Relaxed structures: FeIr3

In FeIr3, one Fe atom in 8 was replaced by Ga, In or Sn. All runs used one cell of 32 atoms, in which the atoms and the lattice relaxed.

Ga substituting for Fe in FeIr3 (Pm-3m), 1 in 8, spin-polarized, relaxed in PBEsol (doubtful):
{"group": "Pm-3m", "cell": {"a": 7.548}, "sites": [["Fe", "1b", 0.5, 0.5, 0.5], ["Fe", "3c", 0, 0.5, 0.5], ["Fe", "3d", 0, 0, 0.5], ["Ga", "1a", 0, 0, 0], ["Ir", "12i", 0, 0.2535, 0.2535], ["Ir", "12j", 0.2499, 0.2499, 0.5]]}

Ga substituting for Fe in FeIr3 (Pm-3m), 1 in 8, spin-polarized, relaxed in r2SCAN (doubtful):
{"group": "Pm-3m", "cell": {"a": 7.628}, "sites": [["Fe", "1b", 0.5, 0.5, 0.5], ["Fe", "3c", 0, 0.5, 0.5], ["Fe", "3d", 0, 0, 0.5], ["Ga", "1a", 0, 0, 0], ["Ir", "12i", 0, 0.2521, 0.2521], ["Ir", "12j", 0.2504, 0.2504, 0.5]]}

In substituting for Fe in FeIr3 (Pm-3m), 1 in 8, spin-polarized, relaxed in PBEsol (doubtful):
{"group": "Pm-3m", "cell": {"a": 7.583}, "sites": [["Fe", "1b", 0.5, 0.5, 0.5], ["Fe", "3c", 0, 0.5, 0.5], ["Fe", "3d", 0, 0, 0.5], ["In", "1a", 0, 0, 0], ["Ir", "12i", 0, 0.2576, 0.2576], ["Ir", "12j", 0.2503, 0.2503, 0.5]]}

In substituting for Fe in FeIr3 (Pm-3m), 1 in 8, spin-polarized, relaxed in r2SCAN (doubtful):
{"group": "Pm-3m", "cell": {"a": 7.658}, "sites": [["Fe", "1b", 0.5, 0.5, 0.5], ["Fe", "3c", 0, 0.5, 0.5], ["Fe", "3d", 0, 0, 0.5], ["In", "1a", 0, 0, 0], ["Ir", "12i", 0, 0.2563, 0.2563], ["Ir", "12j", 0.2506, 0.2506, 0.5]]}

Sn substituting for Fe in FeIr3 (Pm-3m), 1 in 8, spin-polarized, relaxed in PBEsol (doubtful):
{"group": "Pm-3m", "cell": {"a": 7.573}, "sites": [["Fe", "1b", 0.5, 0.5, 0.5], ["Fe", "3c", 0, 0.5, 0.5], ["Fe", "3d", 0, 0, 0.5], ["Ir", "12i", 0, 0.2562, 0.2562], ["Ir", "12j", 0.2507, 0.2507, 0.5], ["Sn", "1a", 0, 0, 0]]}

Sn substituting for Fe in FeIr3 (Pm-3m), 1 in 8, spin-polarized, relaxed in r2SCAN (doubtful):
{"group": "Pm-3m", "cell": {"a": 7.658}, "sites": [["Fe", "1b", 0.5, 0.5, 0.5], ["Fe", "3c", 0, 0.5, 0.5], ["Fe", "3d", 0, 0, 0.5], ["Ir", "12i", 0, 0.2558, 0.2558], ["Ir", "12j", 0.2506, 0.2506, 0.5], ["Sn", "1a", 0, 0, 0]]}
